Relaxed structures: Ag2CuSn

In Ag2CuSn, every Cu atom was replaced by Co, Pd or Au. Each began in the structure of Ag2CuSn, and the atoms and the lattice relaxed within its symmetry.

Ag2CuSn (Pmm2), relaxed in PW91 (SIESTA):
{"group": "Pmm2", "cell": {"a": 4.734, "b": 5.996, "c": 5.081}, "sites": [["Ag", "1b", 0, 0.5, 0.3164], ["Ag", "1c", 0.5, 0, 0.6845], ["Ag", "2g", 0, 0.2514, 0.8389], ["Cu", "2h", 0.5, 0.2499, 0.1663], ["Sn", "1a", 0, 0, 0.3215], ["Sn", "1d", 0.5, 0.5, 0.6673]]}

Ag2CoSn (Pmm2), spin-polarized, relaxed in PW91 (SIESTA):
{"group": "Pmm2", "cell": {"a": 4.667, "b": 5.908, "c": 5.13}, "sites": [["Ag", "1b", 0, 0.5, 0.3099], ["Ag", "1c", 0.5, 0, 0.69], ["Ag", "2g", 0, 0.254, 0.8387], ["Co", "2h", 0.5, 0.2065, 0.1773], ["Sn", "1a", 0, 0, 0.3174], ["Sn", "1d", 0.5, 0.5, 0.6507]]}

Ag2PdSn (Pmm2), relaxed in PBE (VASP):
{"group": "Pmm2", "cell": {"a": 4.757, "b": 6.167, "c": 4.967}, "sites": [["Ag", "1b", 0, 0.5, 0.3144], ["Ag", "1c", 0.5, 0, 0.6879], ["Ag", "2g", 0, 0.2516, 0.819], ["Pd", "2h", 0.5, 0.2486, 0.1846], ["Sn", "1a", 0, 0, 0.3018], ["Sn", "1d", 0.5, 0.5, 0.6888]]}

Ag2PdSn (Pmm2), relaxed in PW91 (SIESTA):
{"group": "Pmm2", "cell": {"a": 4.774, "b": 6.274, "c": 4.924}, "sites": [["Ag", "1b", 0, 0.5, 0.3036], ["Ag", "1c", 0.5, 0, 0.6986], ["Ag", "2g", 0, 0.2511, 0.81], ["Pd", "2h", 0.5, 0.2492, 0.1925], ["Sn", "1a", 0, 0, 0.297], ["Sn", "1d", 0.5, 0.5, 0.6958]]}

Ag2AuSn (Pmm2), relaxed in PBE (VASP):
{"group": "Pmm2", "cell": {"a": 4.893, "b": 6.138, "c": 5.184}, "sites": [["Ag", "1b", 0, 0.5, 0.3231], ["Ag", "1c", 0.5, 0, 0.6829], ["Ag", "2g", 0, 0.2509, 0.8294], ["Au", "2h", 0.5, 0.2495, 0.1693], ["Sn", "1a", 0, 0, 0.3235], ["Sn", "1d", 0.5, 0.5, 0.6731]]}

Ag2AuSn (Pmm2), relaxed in PW91 (SIESTA):
{"group": "Pmm2", "cell": {"a": 4.906, "b": 6.16, "c": 5.195}, "sites": [["Ag", "1b", 0, 0.5, 0.3188], ["Ag", "1c", 0.5, 0, 0.686], ["Ag", "2g", 0, 0.2509, 0.8288], ["Au", "2h", 0.5, 0.2496, 0.1702], ["Sn", "1a", 0, 0, 0.3247], ["Sn", "1d", 0.5, 0.5, 0.6726]]}

Ag2AuSn (Pmm2), held on the lattice of Ag2CuSn, relaxed in PBE (VASP):
{"group": "Pmm2", "cell": {"a": 4.718, "b": 5.987, "c": 5.074}, "sites": [["Ag", "1b", 0, 0.5, 0.3257], ["Ag", "1c", 0.5, 0, 0.6796], ["Ag", "2g", 0, 0.251, 0.83], ["Au", "2h", 0.5, 0.2494, 0.1681], ["Sn", "1a", 0, 0, 0.3272], ["Sn", "1d", 0.5, 0.5, 0.6712]]}

Ag2AuSn (Pmm2), held on the lattice of Ag2CuSn, relaxed in PW91 (SIESTA):
{"group": "Pmm2", "cell": {"a": 4.733, "b": 5.996, "c": 5.081}, "sites": [["Ag", "1b", 0, 0.5, 0.3216], ["Ag", "1c", 0.5, 0, 0.6826], ["Ag", "2g", 0, 0.251, 0.8297], ["Au", "2h", 0.5, 0.2495, 0.1685], ["Sn", "1a", 0, 0, 0.3285], ["Sn", "1d", 0.5, 0.5, 0.6709]]}
